Relaxed structures: ZnO

Biaxial strain was applied to ZnO in the (0001) plane. Positive strain is tensile. The atoms and the rest of the lattice relaxed, so that the only stress is the imposed one.

ZnO (P63mc), +1.5% biaxial strain in the (0001) plane, other dimensions held, relaxed in PBEsol (Quantum ESPRESSO):
{"group": "P6_3mc", "cell": {"a": 3.28, "c": 5.216}, "sites": [["O", "2b", "1/3", "2/3", 0.3815], ["Zn", "2b", "1/3", "2/3", 0.9988]]}
